Relaxed structures: Cr3Te4

Biaxial strain was applied to Cr3Te4 in the (010) plane. Positive strain is tensile. The atoms and the rest of the lattice relaxed, so that the only stress is the imposed one.

Cr3Te4 (C2/m), -1% biaxial strain in the (010) plane, spin-polarized, relaxed in PBE:
{"group": "C2/m", "cell": {"a": 13.963, "b": 4.031, "c": 6.901, "beta": 118.23}, "sites": [["Cr", "2a", 0, 0, 0], ["Cr", "4i", 0.2409, 0.5, 0.7213], ["Te", "4i", 0.1202, 0, 0.4548], ["Te", "4i", 0.1329, 0.5, 0.9737]]}

Cr3Te4 (C2/m), -2% biaxial strain in the (010) plane, spin-polarized, relaxed in PBE:
{"group": "C2/m", "cell": {"a": 13.822, "b": 4.063, "c": 6.831, "beta": 118.23}, "sites": [["Cr", "2a", 0, 0, 0], ["Cr", "4i", 0.2409, 0.5, 0.7214], ["Te", "4i", 0.1196, 0, 0.4569], ["Te", "4i", 0.1323, 0.5, 0.9737]]}

Cr3Te4 (C2/m), -3% biaxial strain in the (010) plane, spin-polarized, relaxed in PBE:
{"group": "C2/m", "cell": {"a": 13.681, "b": 4.096, "c": 6.762, "beta": 118.23}, "sites": [["Cr", "2a", 0, 0, 0], ["Cr", "4i", 0.2409, 0.5, 0.7215], ["Te", "4i", 0.1191, 0, 0.459], ["Te", "4i", 0.1318, 0.5, 0.9738]]}

Cr3Te4 (C2/m), -3% biaxial strain in the (010) plane, other dimensions held, spin-polarized, relaxed in PBE:
{"group": "C2/m", "cell": {"a": 13.681, "b": 4.0, "c": 6.762, "beta": 118.23}, "sites": [["Cr", "2a", 0, 0, 0], ["Cr", "4i", 0.2417, 0.5, 0.7218], ["Te", "4i", 0.1177, 0, 0.4569], ["Te", "4i", 0.1315, 0.5, 0.9711]]}
